Ba2Ca3Bi2O2 (P-4m2)

This crystal was modelled from Ba5Bi2O2 (P4/mmm) by replacing 60% of the Ba by Ca in an ordered pattern.

Structure relaxed by HSE06 in our DFT code. Relaxed separately: r2SCAN (our DFT code), the hybrid HISS+SOC (our DFT code) and the machine-learned potential MACE-MPA-0.

Computing times, on virtual CPUs of a shared AMD EPYC server
Method | k-points | One run
HSE06 (our DFT code) | 5×5×3 | 84 s on 2 CPUs
r2SCAN (our DFT code) | 5×5×3 | 45 s on 1 CPU
r2SCAN+D3(BJ) (GPAW) | 5×5×3 | not given
MS1 (VASP) | 5×5×3 | not given
HISS+SOC (our DFT code) | 3×3×2 | 3.5 min on 2 CPUs
MACE-MPA-0 | n/a | under 1 s on 1 CPU
One run is the wall time to compute the 9-atom cell from scratch, at fixed geometry with those k-points, plus any analysis of its bands, orbitals and charges, which differs between methods. Semilocal runs correct the energies, forces and stresses of HISS+SOC (our DFT code) for a coarse k-mesh, and a single run's time leaves them out.

A machine-learned potential finds that this structure, once disturbed, distorts and gains at least 22 meV per atom. HISS is a doubly range-separated hybrid on PBE, with exact exchange only at middle range.

data_Ba2Ca3Bi2O2
_symmetry_space_group_name_H-M 'P-4m2'
_symmetry_Int_Tables_number 115
_cell_length_a 5.096
_cell_length_b 5.096
_cell_length_c 9.923
_cell_angle_alpha 90
_cell_angle_beta 90
_cell_angle_gamma 90
loop_
_atom_site_label
_atom_site_fract_x
_atom_site_fract_y
_atom_site_fract_z
O1 0 0 0.2242
Ca1 0 0 0
Ca2 0 0.5 0.2621
Ba1 0.5 0 0.2802
Bi1 0.5 0.5 0
Bi2 0.5 0.5 0.5

Property | HSE06 | r2SCAN | HISS+SOC | MACE-MPA-0
Band gap (eV) | 1.12 | 0.88 | 0.79 | n/a
Formation energy (eV/atom) | −1.770 | −1.890 | n/a | −1.720
Volume per atom (Å³) | 28.64 | 28.71 | 28.52 | 29.88
Harmonic-mean electron mass (m_e) | n/a | 0.205 | 0.176 | n/a
Harmonic-mean hole mass (m_e) | n/a | 0.25 | 0.16 | n/a

In HSE06 the gap is direct. LDA in the program VASP disagrees on the band gap, giving 0.32 eV. PBEsol in our DFT code disagrees on the band gap, giving 0.45 eV.

At 0 K, HSE06 finds it unstable, with imaginary vibration at the zone centre (down to 147i cm⁻¹).